Computed properties of Fe4RuCoAl6 (Cmmm)

Fe4RuCoAl6 was built from Fe5CoAl6 (Cmmm) by replacing 20% of the Fe by Ru in an ordered pattern.

How was it computed?
r2SCAN: meta-GGA DFT (our DFT code), gave the structure
PBEsol: plane-wave DFT (our DFT code), relaxed for itself
PET-OMat-S: machine-learned potential, relaxed for itself

Computing times, on virtual CPUs of a shared AMD EPYC server
Method | k-points | One run
r2SCAN (our DFT code) | 9×9×6 | 2.1 min on 2 CPUs
r2SCAN (VASP) | 9×9×6 | not given
PBEsol (our DFT code) | 9×9×6 | 1.9 min on 1 CPU
r2SCAN+rVV10 (our DFT code) | 9×9×6 | 75 s on 2 CPUs
PET-OMat-S | n/a | under 1 s on 1 CPU
PBEsol+DMFT (w2dynamics) | 10×6×10 | not given
One run is the wall time to compute the 12-atom cell from scratch, at fixed geometry with those k-points, plus any analysis of its bands, orbitals and charges, which differs between methods. DMFT's k-points and times are for primitive cells, which can have fewer atoms, and one run covers its bands and all the iterations of its loop.

r2SCAN tends to overstate a metal's moments. The density of states is a broadened average over interpolated bands, and can be 20% or more from the value at the Fermi level itself. The spins were started parallel, and another order may lie lower.

Where are the atoms?
Orthorhombic, Cmmm (No. 65), with a = 4.062 Å, b = 12.085 Å, c = 5.918 Å
Al 4l (0, 1/2, 0.263), 8n (0, 0.1654, 0.273)
Ru 2a (0, 0, 0)
Fe 4i (0, 0.3218, 0), 4j (0, 0.3342, 1/2)
Co 2d (0, 0, 1/2)

What does the calculation predict?
Method | Formation energy (eV/atom) | Spin moment per atom (μB) | Volume per atom (Å³) | Density of states within 0.4 eV of E_F (states/eV per atom)
r2SCAN | −0.331 | 0.33 | 12.11 | 0.50
PBEsol | −0.444 | 0.26 | 11.81 | 0.88
PET-OMat-S | −0.430 | n/a | 12.22 | n/a

It has no band gap in r2SCAN, and the states at the Fermi level are mainly Fe d. The hybrid HSEsol in our DFT code has no result, as its electronic state failed the program's own checks. The hybrid HSE06 in our DFT code has no result, as its electronic state failed the program's own checks. Dynamical mean-field theory (PBEsol+DMFT in w2dynamics; U = 7.3 eV and J = 0.88 eV on Co d; U = 6.6 eV and J = 0.82 eV on Fe d; U = 4.7 eV and J = 0.62 eV on Ru d) describes the paramagnet at 600 K. Such results depend on U and J. The paramagnet is a metal whose quasiparticles are damped, so its mass enhancement is rough. It has a mass enhancement of 2.3 and unscreened d moments of up to 1.3 μB.

What is known of its stability?
At 0 K, PET-OMat-S finds it unstable, with imaginary vibration at the zone centre (down to 46i cm⁻¹). Its r2SCAN energy of mixing from Fe5CoAl6 and Ru5CoAl6 in the Cmmm structure is −8 meV/atom.